Trigonal RbK4AuP2 from first principles

This crystal was built from RbK4CuSb2 (R-3m) by replacing Cu by Au, then replacing Sb by P.

How was it computed?
r2SCAN: meta-GGA DFT (our DFT code), gave the structure
HSE06: hybrid DFT (our DFT code), at the r2SCAN geometry
PBEsol: plane-wave DFT (our DFT code), relaxed for itself
MACE-MPA-0+D3(BJ): machine-learned potential, relaxed for itself

Computing times, on virtual CPUs of a shared AMD EPYC server
Method | k-points | One run
r2SCAN (our DFT code) | 5×5×5 | 37 s on 1 CPU
PBEsol (our DFT code) | 5×5×5 | 26 s on 1 CPU
r2SCAN+D3(BJ) (GPAW) | 5×5×5 | not given
MS1 (VASP) | 5×5×5 | not given
HSE06 (our DFT code) | 3×3×3 | 40 s on 1 CPU
HISS (our DFT code) | 3×3×3 | 42 s on 1 CPU
MACE-MPA-0+D3(BJ) | n/a | under 1 s on 1 CPU
One run is the wall time to compute the 8-atom cell from scratch, at fixed geometry with those k-points, plus any analysis of its bands, orbitals and charges, which differs between methods.

The formation energy's elemental references include orthorhombic P.

Where are the atoms?
The crystal is trigonal (R-3m). Its primitive cell in extended XYZ format, in Å:
8
Lattice="-2.8159 4.8773 0 2.8159 4.8773 0 -2.8159 -1.6258 -8.9052" pbc="T T T"
K 0 3.252 -5.387
K -2.816 4.877 -3.519
K 0 3.252 -1.36
K -2.816 4.877 -7.545
Au -2.816 1.626 -4.453
Rb 0 0 0
P -2.816 1.626 -6.851
P 0 6.503 -2.054

What does the calculation predict?
Property | r2SCAN | HSE06 | PBEsol | MACE-MPA-0+D3(BJ)
Band gap (eV) | 1.53 | 1.76 | 1.10 | n/a
Formation energy (eV/atom) | −0.491 | n/a | −0.362 | −0.399
Volume per atom (Å³) | 30.58 | n/a | 29.88 | 28.89
Mean static permittivity | 12.9 | n/a | 15.1 | n/a
Bulk modulus (GPa) | n/a | n/a | 22 | 24
Harmonic-mean electron mass (m_e) | 0.287 | n/a | 0.262 | n/a
Long-wavelength refractive index | 2.31 | n/a | 2.49 | n/a

In r2SCAN the gap is indirect; the valence edge is mainly P p; the conduction edge is mainly K s and P s.

What is known of its stability?
At 0 K, r2SCAN finds no imaginary vibration at the zone centre.